Relaxed structures: Ca8Y

One point defect at a time was put into Ca8Y: Ca vacancy (next to 10 Ca and 2 Y); Y-on-Ca antisite (next to 10 Ca and 2 Y); O interstitial. The perfect cell has 27 atoms. Its lattice was held, and the atoms relaxed.

Ca8Y (I4/mmm), relaxed in PBEsol:
{"group": "I4/mmm", "cell": {"a": 11.41, "c": 5.438}, "sites": [["Ca", "8h", 0.1635, 0.1635, 0.5], ["Ca", "8i", 0, 0.3296, 0], ["Y", "2a", 0, 0, 0]]}

A neutral Ca vacancy (next to 10 Ca and 2 Y) in Ca8Y (I4/mmm), 27-atom cell, relaxed in r2SCAN:
{"group": "Fmm2", "cell": {"a": 16.498, "b": 16.589, "c": 16.498}, "sites": [["Ca", "4a", 0, 0, 0.6654], ["Ca", "8c", 0, 0.1598, 0.1651], ["Ca", "8c", 0, 0.165, 0.8357], ["Ca", "8d", 0.1517, 0, 0.4958], ["Ca", "8d", 0.166, 0, 0.8355], ["Ca", "8d", 0.1686, 0, 0.1629], ["Ca", "16e", 0.1615, 0.1663, 0.3355], ["Ca", "16e", 0.1639, 0.1683, 0.665], ["Ca", "16e", 0.1672, 0.1639, 0.9996], ["Y", "4a", 0, 0, 0.9977], ["Y", "8c", 0, 0.1782, 0.5049]]}

A neutral Ca vacancy (next to 10 Ca and 2 Y) in Ca8Y (I4/mmm), 27-atom cell, relaxed in PBEsol:
{"group": "Fmm2", "cell": {"a": 16.136, "b": 16.313, "c": 16.136}, "sites": [["Ca", "4a", 0, 0, 0.6656], ["Ca", "8c", 0, 0.1598, 0.1648], ["Ca", "8c", 0, 0.1648, 0.8361], ["Ca", "8d", 0.1498, 0, 0.4947], ["Ca", "8d", 0.1659, 0, 0.8359], ["Ca", "8d", 0.1685, 0, 0.1628], ["Ca", "16e", 0.1614, 0.1666, 0.3356], ["Ca", "16e", 0.1639, 0.1682, 0.6649], ["Ca", "16e", 0.167, 0.1638, 0.9997], ["Y", "4a", 0, 0, 0.9975], ["Y", "8c", 0, 0.1788, 0.5056]]}

A neutral Y-on-Ca antisite (next to 10 Ca and 2 Y) in Ca8Y (I4/mmm), 27-atom cell, relaxed in r2SCAN:
{"group": "Fmm2", "cell": {"a": 16.498, "b": 16.589, "c": 16.498}, "sites": [["Ca", "4a", 0, 0, 0.664], ["Ca", "8c", 0, 0.166, 0.1652], ["Ca", "8c", 0, 0.1666, 0.8356], ["Ca", "8d", 0.1624, 0, 0.1669], ["Ca", "8d", 0.1641, 0, 0.4988], ["Ca", "8d", 0.1647, 0, 0.8345], ["Ca", "16e", 0.163, 0.1671, 0.9999], ["Ca", "16e", 0.1635, 0.1646, 0.3352], ["Ca", "16e", 0.1651, 0.1664, 0.6647], ["Y", "4a", 0, 0, 0.341], ["Y", "4a", 0, 0, 0.999], ["Y", "8c", 0, 0.1625, 0.4974]]}

A neutral Y-on-Ca antisite (next to 10 Ca and 2 Y) in Ca8Y (I4/mmm), 27-atom cell, relaxed in PBEsol:
{"group": "Fmm2", "cell": {"a": 16.136, "b": 16.313, "c": 16.136}, "sites": [["Ca", "4a", 0, 0, 0.6635], ["Ca", "8c", 0, 0.1658, 0.165], ["Ca", "8c", 0, 0.1666, 0.8357], ["Ca", "8d", 0.1617, 0, 0.1671], ["Ca", "8d", 0.164, 0, 0.4989], ["Ca", "8d", 0.1646, 0, 0.8343], ["Ca", "16e", 0.1625, 0.1672, 0.9999], ["Ca", "16e", 0.1631, 0.1644, 0.3354], ["Ca", "16e", 0.1652, 0.1665, 0.6645], ["Y", "4a", 0, 0, 0.3427], ["Y", "4a", 0, 0, 0.9983], ["Y", "8c", 0, 0.1623, 0.4972]]}

A neutral O interstitial in Ca8Y (I4/mmm), 27-atom cell, relaxed in r2SCAN:
28
Lattice="-11.6661 0 0 0 -11.6661 0 -5.833 -5.833 8.2944" pbc="T T T"
Ca -3.905 -7.761 0.074
Ca -9.768 -9.697 2.623
Ca -1.969 -1.898 2.623
Ca -5.878 -9.758 2.717
Ca -1.904 -9.762 2.696
Y -5.792 -5.874 2.679
Ca -13.574 -5.788 2.717
Ca -9.635 -5.825 2.675
Ca -5.841 -2.031 2.675
Ca -9.786 -13.546 2.75
O -10.175 -13.157 4.996
Ca -11.362 -15.216 5.41
Ca -8.116 -11.97 5.41
Y -11.634 -11.699 5.394
Ca -3.912 -11.685 5.44
Ca -7.753 -7.887 5.449
Ca -11.647 -7.754 5.44
Ca -3.922 -7.744 5.427
Ca -15.445 -3.914 5.449
Ca -7.545 -4.121 5.466
Ca -5.844 -13.678 8.189
Ca -13.57 -13.55 8.221
Ca -9.783 -9.762 8.221
Ca -13.609 -9.724 8.208
Ca -5.858 -9.736 8.198
Y -17.437 -5.895 8.234
Ca -13.596 -5.808 8.198
Ca -9.654 -5.822 8.189

A neutral O interstitial in Ca8Y (I4/mmm), 27-atom cell, relaxed in PBEsol:
28
Lattice="-11.4097 0 0 0 -11.4097 0 -5.7048 -5.7048 8.1564" pbc="T T T"
Ca -3.828 -7.582 0.053
Ca -9.56 -9.502 2.586
Ca -1.865 -9.544 2.645
Ca -9.423 -5.706 2.63
Y -5.665 -5.745 2.635
Ca -5.704 -1.986 2.63
Ca -1.908 -1.85 2.586
Ca -9.563 -13.256 2.69
Ca -5.744 -9.535 2.666
Ca -1.875 -5.665 2.666
O -9.95 -12.869 4.914
Ca -11.132 -14.91 5.324
Ca -7.909 -11.688 5.324
Y -11.399 -11.42 5.317
Ca -3.833 -7.577 5.342
Ca -3.828 -11.427 5.351
Ca -7.578 -7.707 5.357
Ca -11.393 -7.581 5.351
Ca -7.387 -4.023 5.37
Ca -15.112 -3.832 5.357
Ca -5.712 -13.383 8.056
Ca -13.272 -13.252 8.087
Ca -13.305 -9.514 8.08
Ca -9.567 -9.547 8.087
Ca -5.729 -9.52 8.064
Y -17.056 -5.764 8.091
Ca -13.3 -5.681 8.064
Ca -9.436 -5.697 8.056
